Relaxed structures: LiCuSn2

In LiCuSn2, every Cu atom was replaced by Ni, Zn or Ag. Each began in the structure of LiCuSn2, and the atoms and the lattice relaxed within its symmetry.

LiAgSn2 (P-3m1), unstable to distortion according to a learned potential, relaxed in PBE (VASP):
{"group": "P-3m1", "cell": {"a": 4.447, "c": 5.469}, "sites": [["Ag", "1b", 0, 0, 0.5], ["Li", "1a", 0, 0, 0], ["Sn", "2d", "1/3", "2/3", 0.2794]]}

LiAgSn2 (P-3m1), held on the lattice of LiCuSn2, relaxed in PBE (VASP):
{"group": "P-3m1", "cell": {"a": 4.236, "c": 5.506}, "sites": [["Ag", "1b", 0, 0, 0.5], ["Li", "1a", 0, 0, 0], ["Sn", "2d", "1/3", "2/3", 0.2537]]}
